Relaxed structures: Ti2Nb2CN3

One point defect at a time was put into Ti2Nb2CN3: N-on-C antisite; C-on-N antisite (next to 2 Nb and 4 Ti); Nb-on-Ti antisite (next to 6 N). The perfect cell has 32 atoms. Its lattice was held, and the atoms relaxed.

Ti2Nb2CN3 (P4/mmm), relaxed in PBEsol:
{"group": "P4/mmm", "cell": {"a": 3.057, "c": 8.637}, "sites": [["C", "1a", 0, 0, 0], ["N", "1b", 0, 0, 0.5], ["N", "2h", 0.5, 0.5, 0.2505], ["Nb", "2g", 0, 0, 0.2471], ["Ti", "1c", 0.5, 0.5, 0], ["Ti", "1d", 0.5, 0.5, 0.5]]}

Ti2Nb2CN3 (P4/mmm), relaxed in r2SCAN+D3(BJ)-ATM:
{"group": "P4/mmm", "cell": {"a": 3.073, "c": 8.676}, "sites": [["C", "1a", 0, 0, 0], ["N", "1b", 0, 0, 0.5], ["N", "2h", 0.5, 0.5, 0.2509], ["Nb", "2g", 0, 0, 0.2458], ["Ti", "1c", 0.5, 0.5, 0], ["Ti", "1d", 0.5, 0.5, 0.5]]}

A neutral N-on-C antisite in Ti2Nb2CN3 (P4/mmm), 32-atom cell, relaxed in r2SCAN:
{"group": "I4/mmm", "cell": {"a": 6.158, "c": 17.392}, "sites": [["C", "2b", 0, 0, 0.5], ["C", "4c", 0, 0.5, 0], ["N", "2a", 0, 0, 0], ["N", "4d", 0, 0.5, 0.25], ["N", "4e", 0, 0, 0.2498], ["N", "16m", 0.2496, 0.2496, 0.1254], ["Nb", "4e", 0, 0, 0.1262], ["Nb", "4e", 0, 0, 0.3769], ["Nb", "8g", 0, 0.5, 0.1222], ["Ti", "8f", 0.25, 0.25, 0.25], ["Ti", "8h", 0.2483, 0.2483, 0.5]]}

A neutral N-on-C antisite in Ti2Nb2CN3 (P4/mmm), 32-atom cell, relaxed in PBEsol:
{"group": "I4/mmm", "cell": {"a": 6.113, "c": 17.274}, "sites": [["C", "2b", 0, 0, 0.5], ["C", "4c", 0, 0.5, 0], ["N", "2a", 0, 0, 0], ["N", "4d", 0, 0.5, 0.25], ["N", "4e", 0, 0, 0.2496], ["N", "16m", 0.2498, 0.2498, 0.1252], ["Nb", "4e", 0, 0, 0.1257], ["Nb", "4e", 0, 0, 0.3763], ["Nb", "8g", 0, 0.5, 0.1232], ["Ti", "8f", 0.25, 0.25, 0.25], ["Ti", "8h", 0.2488, 0.2488, 0.5]]}

A neutral N-on-C antisite in Ti2Nb2CN3 (P4/mmm), 32-atom cell, relaxed in r2SCAN+D3(BJ)-ATM:
{"group": "I4/mmm", "cell": {"a": 6.145, "c": 17.353}, "sites": [["C", "2b", 0, 0, 0.5], ["C", "4c", 0, 0.5, 0], ["N", "2a", 0, 0, 0], ["N", "4d", 0, 0.5, 0.25], ["N", "4e", 0, 0, 0.2497], ["N", "16m", 0.2496, 0.2496, 0.1254], ["Nb", "4e", 0, 0, 0.1261], ["Nb", "4e", 0, 0, 0.3769], ["Nb", "8g", 0, 0.5, 0.1223], ["Ti", "8f", 0.25, 0.25, 0.25], ["Ti", "8h", 0.2483, 0.2483, 0.5]]}

A neutral C-on-N antisite (next to 2 Nb and 4 Ti) in Ti2Nb2CN3 (P4/mmm), 32-atom cell, relaxed in r2SCAN:
{"group": "I4/mmm", "cell": {"a": 6.158, "c": 17.392}, "sites": [["C", "2a", 0, 0, 0], ["C", "4d", 0, 0.5, 0.25], ["C", "4e", 0, 0, 0.2504], ["N", "2b", 0, 0, 0.5], ["N", "4c", 0, 0.5, 0], ["N", "16m", 0.2492, 0.2492, 0.3754], ["Nb", "4e", 0, 0, 0.1245], ["Nb", "4e", 0, 0, 0.373], ["Nb", "8g", 0, 0.5, 0.1274], ["Ti", "8f", 0.25, 0.25, 0.25], ["Ti", "8h", 0.245, 0.245, 0]]}

A neutral C-on-N antisite (next to 2 Nb and 4 Ti) in Ti2Nb2CN3 (P4/mmm), 32-atom cell, relaxed in PBEsol:
{"group": "I4/mmm", "cell": {"a": 6.113, "c": 17.274}, "sites": [["C", "2a", 0, 0, 0], ["C", "4d", 0, 0.5, 0.25], ["C", "4e", 0, 0, 0.2504], ["N", "2b", 0, 0, 0.5], ["N", "4c", 0, 0.5, 0], ["N", "16m", 0.2495, 0.2495, 0.3752], ["Nb", "4e", 0, 0, 0.1245], ["Nb", "4e", 0, 0, 0.374], ["Nb", "8g", 0, 0.5, 0.1267], ["Ti", "8f", 0.25, 0.25, 0.25], ["Ti", "8h", 0.2465, 0.2465, 0]]}

A neutral C-on-N antisite (next to 2 Nb and 4 Ti) in Ti2Nb2CN3 (P4/mmm), 32-atom cell, relaxed in r2SCAN+D3(BJ)-ATM:
{"group": "I4/mmm", "cell": {"a": 6.145, "c": 17.353}, "sites": [["C", "2a", 0, 0, 0], ["C", "4d", 0, 0.5, 0.25], ["C", "4e", 0, 0, 0.2504], ["N", "2b", 0, 0, 0.5], ["N", "4c", 0, 0.5, 0], ["N", "16m", 0.2492, 0.2492, 0.3754], ["Nb", "4e", 0, 0, 0.1245], ["Nb", "4e", 0, 0, 0.373], ["Nb", "8g", 0, 0.5, 0.1273], ["Ti", "8f", 0.25, 0.25, 0.25], ["Ti", "8h", 0.2452, 0.2452, 0]]}

A neutral Nb-on-Ti antisite (next to 6 N) in Ti2Nb2CN3 (P4/mmm), 32-atom cell, relaxed in r2SCAN:
{"group": "I4/mmm", "cell": {"a": 6.158, "c": 17.392}, "sites": [["C", "8f", 0.25, 0.25, 0.25], ["N", "4e", 0, 0, 0.1246], ["N", "4e", 0, 0, 0.3723], ["N", "8g", 0, 0.5, 0.1245], ["N", "8h", 0.2441, 0.2441, 0], ["Nb", "2b", 0, 0, 0.5], ["Nb", "16m", 0.2495, 0.2495, 0.3724], ["Ti", "2a", 0, 0, 0], ["Ti", "4c", 0, 0.5, 0], ["Ti", "4d", 0, 0.5, 0.25], ["Ti", "4e", 0, 0, 0.2501]]}

A neutral Nb-on-Ti antisite (next to 6 N) in Ti2Nb2CN3 (P4/mmm), 32-atom cell, relaxed in PBEsol:
{"group": "I4/mmm", "cell": {"a": 6.113, "c": 17.274}, "sites": [["C", "8f", 0.25, 0.25, 0.25], ["N", "4e", 0, 0, 0.1248], ["N", "4e", 0, 0, 0.3723], ["N", "8g", 0, 0.5, 0.1248], ["N", "8h", 0.2444, 0.2444, 0], ["Nb", "2b", 0, 0, 0.5], ["Nb", "16m", 0.2498, 0.2498, 0.3731], ["Ti", "2a", 0, 0, 0], ["Ti", "4c", 0, 0.5, 0], ["Ti", "4d", 0, 0.5, 0.25], ["Ti", "4e", 0, 0, 0.25]]}

A neutral Nb-on-Ti antisite (next to 6 N) in Ti2Nb2CN3 (P4/mmm), 32-atom cell, relaxed in r2SCAN+D3(BJ)-ATM:
{"group": "I4/mmm", "cell": {"a": 6.145, "c": 17.353}, "sites": [["C", "8f", 0.25, 0.25, 0.25], ["N", "4e", 0, 0, 0.1245], ["N", "4e", 0, 0, 0.3723], ["N", "8g", 0, 0.5, 0.1245], ["N", "8h", 0.244, 0.244, 0], ["Nb", "2b", 0, 0, 0.5], ["Nb", "16m", 0.2495, 0.2495, 0.3725], ["Ti", "2a", 0, 0, 0], ["Ti", "4c", 0, 0.5, 0], ["Ti", "4d", 0, 0.5, 0.25], ["Ti", "4e", 0, 0, 0.25]]}
